Relaxed structures: KNbO3

In KNbO3, one Nb atom in 8 was replaced by Ge or Sn. All runs used one cell of 40 atoms, in which the atoms and the lattice relaxed.

Ge substituting for Nb in KNbO3 (Amm2), 1 in 8, spin-polarized, relaxed in r2SCAN:
{"group": "Fmm2", "cell": {"a": 11.3, "b": 15.836, "c": 11.317}, "sites": [["Ge", "4a", 0, 0, 0.3767], ["K", "8c", 0, 0.123, 0.6238], ["K", "8c", 0, 0.1235, 0.1265], ["K", "16e", 0.2489, 0.1233, 0.3756], ["Nb", "4a", 0, 0, 0.881], ["Nb", "8b", 0.25, 0.25, 0.1318], ["Nb", "8c", 0, 0.2462, 0.3818], ["Nb", "8d", 0.248, 0, 0.6292], ["O", "8c", 0, 0.1209, 0.3705], ["O", "8c", 0, 0.1261, 0.8696], ["O", "8d", 0.1225, 0, 0.4936], ["O", "8d", 0.124, 0, 0.9948], ["O", "8d", 0.125, 0, 0.2465], ["O", "8d", 0.1257, 0, 0.7449], ["O", "16e", 0.1247, 0.2488, 0.4935], ["O", "16e", 0.1253, 0.2489, 0.2434], ["O", "16e", 0.2496, 0.1251, 0.1185]]}

Ge substituting for Nb in KNbO3 (Amm2), 1 in 8, spin-polarized, relaxed in PBEsol:
{"group": "Fmm2", "cell": {"a": 11.248, "b": 15.83, "c": 11.255}, "sites": [["Ge", "4a", 0, 0, 0.3731], ["K", "8c", 0, 0.1233, 0.6235], ["K", "8c", 0, 0.1234, 0.1256], ["K", "16e", 0.249, 0.1233, 0.3746], ["Nb", "4a", 0, 0, 0.878], ["Nb", "8b", 0.25, 0.25, 0.1301], ["Nb", "8c", 0, 0.246, 0.3801], ["Nb", "8d", 0.2475, 0, 0.6254], ["O", "8c", 0, 0.1218, 0.3714], ["O", "8c", 0, 0.126, 0.8707], ["O", "8d", 0.1236, 0, 0.4956], ["O", "8d", 0.1245, 0, 0.996], ["O", "8d", 0.1246, 0, 0.2475], ["O", "8d", 0.1251, 0, 0.7463], ["O", "16e", 0.1247, 0.2494, 0.2443], ["O", "16e", 0.1254, 0.2492, 0.4944], ["O", "16e", 0.2496, 0.1253, 0.1199]]}

Ge substituting for Nb in KNbO3 (Amm2), 1 in 8, spin-polarized, relaxed in r2SCAN+D3(BJ):
{"group": "Fmm2", "cell": {"a": 11.252, "b": 15.806, "c": 11.265}, "sites": [["Ge", "4a", 0, 0, 0.3748], ["K", "8c", 0, 0.1233, 0.6236], ["K", "8c", 0, 0.1238, 0.1257], ["K", "16e", 0.2491, 0.1235, 0.3751], ["Nb", "4a", 0, 0, 0.8793], ["Nb", "8b", 0.25, 0.25, 0.1308], ["Nb", "8c", 0, 0.2458, 0.3808], ["Nb", "8d", 0.2483, 0, 0.6276], ["O", "8c", 0, 0.1211, 0.3708], ["O", "8c", 0, 0.1259, 0.8701], ["O", "8d", 0.1224, 0, 0.4942], ["O", "8d", 0.1242, 0, 0.2475], ["O", "8d", 0.1246, 0, 0.9955], ["O", "8d", 0.1255, 0, 0.7454], ["O", "16e", 0.1249, 0.2491, 0.244], ["O", "16e", 0.1251, 0.249, 0.494], ["O", "16e", 0.2496, 0.1251, 0.1193]]}

Sn substituting for Nb in KNbO3 (Amm2), 1 in 8, spin-polarized, relaxed in r2SCAN:
{"group": "Fmm2", "cell": {"a": 11.4, "b": 15.986, "c": 11.422}, "sites": [["K", "8c", 0, 0.1245, 0.6249], ["K", "8c", 0, 0.1247, 0.1263], ["K", "16e", 0.2495, 0.1245, 0.3758], ["Nb", "4a", 0, 0, 0.8828], ["Nb", "8b", 0.25, 0.25, 0.1336], ["Nb", "8c", 0, 0.2494, 0.3839], ["Nb", "8d", 0.2439, 0, 0.6274], ["O", "8c", 0, 0.1241, 0.8679], ["O", "8c", 0, 0.1291, 0.3694], ["O", "8d", 0.1232, 0, 0.994], ["O", "8d", 0.1257, 0, 0.7448], ["O", "8d", 0.1284, 0, 0.2419], ["O", "8d", 0.1285, 0, 0.4989], ["O", "16e", 0.1242, 0.2483, 0.9937], ["O", "16e", 0.1262, 0.2487, 0.7432], ["O", "16e", 0.2496, 0.1257, 0.1192], ["Sn", "4a", 0, 0, 0.371]]}

Sn substituting for Nb in KNbO3 (Amm2), 1 in 8, spin-polarized, relaxed in PBEsol:
{"group": "Fmm2", "cell": {"a": 11.359, "b": 15.962, "c": 11.375}, "sites": [["K", "8c", 0, 0.1246, 0.625], ["K", "8c", 0, 0.1249, 0.1259], ["K", "16e", 0.2496, 0.1246, 0.3756], ["Nb", "4a", 0, 0, 0.8819], ["Nb", "8b", 0.25, 0.25, 0.1325], ["Nb", "8c", 0, 0.2497, 0.3827], ["Nb", "8d", 0.2444, 0, 0.6268], ["O", "8c", 0, 0.1241, 0.8682], ["O", "8c", 0, 0.1296, 0.3695], ["O", "8d", 0.1237, 0, 0.9946], ["O", "8d", 0.1252, 0, 0.7454], ["O", "8d", 0.1286, 0, 0.2417], ["O", "8d", 0.1288, 0, 0.4992], ["O", "16e", 0.1247, 0.2479, 0.9942], ["O", "16e", 0.1257, 0.2484, 0.7437], ["O", "16e", 0.2498, 0.1257, 0.1195], ["Sn", "4a", 0, 0, 0.3709]]}

Sn substituting for Nb in KNbO3 (Amm2), 1 in 8, spin-polarized, relaxed in r2SCAN+D3(BJ):
{"group": "Fmm2", "cell": {"a": 11.354, "b": 15.952, "c": 11.373}, "sites": [["K", "8c", 0, 0.1246, 0.6247], ["K", "8c", 0, 0.1247, 0.1259], ["K", "16e", 0.2495, 0.1245, 0.3755], ["Nb", "4a", 0, 0, 0.8821], ["Nb", "8b", 0.25, 0.25, 0.1328], ["Nb", "8c", 0, 0.2494, 0.3831], ["Nb", "8d", 0.2443, 0, 0.627], ["O", "8c", 0, 0.1242, 0.8682], ["O", "8c", 0, 0.1291, 0.3696], ["O", "8d", 0.1236, 0, 0.9945], ["O", "8d", 0.1254, 0, 0.7452], ["O", "8d", 0.1283, 0, 0.2421], ["O", "8d", 0.1285, 0, 0.4989], ["O", "16e", 0.1246, 0.2482, 0.9941], ["O", "16e", 0.1258, 0.2486, 0.7436], ["O", "16e", 0.2497, 0.1257, 0.1195], ["Sn", "4a", 0, 0, 0.371]]}
